Computed properties of PdAg4Cd2Zn (R-3m)

The starting structure is that of AuAg2Cd (Fm-3m), with Au replaced by equal parts of Pd and Zn in one ordered arrangement.

VASP relaxed the cell in PBE, with PBE PAW potentials (Zn, Pd, Ag, Cd), a 450 eV cutoff, Gaussian smearing of 0.1 eV. A copy was also relaxed with the machine-learned potential MACE-MPA-0.

Computing times, on virtual CPUs of a shared server
Method | k-points | One run
PBE (VASP) | 10×10×10 | 1.9 min on 4 CPUs
MACE-MPA-0 | n/a | under 1 s on 1 CPU
One run is the wall time to compute the 8-atom cell from scratch, at fixed geometry with those k-points, plus any analysis of its bands, orbitals and charges, which differs between methods.

A machine-learned potential finds that this structure, once disturbed, distorts and gains at least 26 meV per atom. The density of states is a broadened average over interpolated bands, and can be 20% or more from the value at the Fermi level itself.

The crystal is trigonal (R-3m). Its primitive cell in JSON:
{"lattice_angstrom": [[2.319, 4.0165, 0.0], [-2.319, 4.0165, 0.0], [0.0, -2.6777, 7.6631]], "species": ["Zn", "Pd", "Ag", "Ag", "Ag", "Ag", "Cd", "Cd"], "fractional": [[0.5, 0.5, 0.5], [0.0, 0.0, 0.0], [0.3784, 0.3784, 0.1351], [0.1281, 0.1281, 0.3844], [0.8719, 0.8719, 0.6156], [0.6216, 0.6216, 0.8649], [0.7451, 0.7451, 0.2353], [0.2549, 0.2549, 0.7647]]}

At 0 K, MACE-MPA-0 finds almost no stiffness against one strain.

Property | Method and value
Formation energy (eV/atom) | PBE gives −0.073, MACE-MPA-0 gives −0.085
Volume per atom (Å³) | PBE gives 17.84, MACE-MPA-0 gives 17.92
Density of states at E_F (states/eV per atom) | PBE gives 0.28

It has no band gap in PBE.